Relaxed structures: AlB5N6

In AlB5N6, every N atom was replaced by P, As or Sb. Each began in the structure of AlB5N6, and the atoms and the lattice relaxed within its symmetry.

AlB5P6 (P-62m), unstable to distortion according to a learned potential, relaxed in rVV10 (VASP):
{"group": "P-62m", "cell": {"a": 5.797, "c": 7.401}, "sites": [["Al", "1a", 0, 0, 0], ["B", "2c", "1/3", "2/3", 0], ["B", "3g", 0, 0.333, 0.5], ["P", "3f", 0, 0.3761, 0], ["P", "3g", 0, 0.6668, 0.5]]}

AlB5As6 (P-62m), unstable to distortion according to a learned potential, relaxed in rVV10 (VASP):
{"group": "P-62m", "cell": {"a": 6.116, "c": 7.617}, "sites": [["Al", "1a", 0, 0, 0], ["As", "3f", 0, 0.3728, 0], ["As", "3g", 0, 0.6667, 0.5], ["B", "2c", "1/3", "2/3", 0], ["B", "3g", 0, 0.333, 0.5]]}

AlB5Sb6 (P-62m), unstable to distortion according to a learned potential, relaxed in rVV10 (VASP):
{"group": "P-62m", "cell": {"a": 6.727, "c": 7.856}, "sites": [["Al", "1a", 0, 0, 0], ["B", "2c", "1/3", "2/3", 0], ["B", "3g", 0, 0.3331, 0.5], ["Sb", "3f", 0, 0.3709, 0], ["Sb", "3g", 0, 0.6665, 0.5]]}
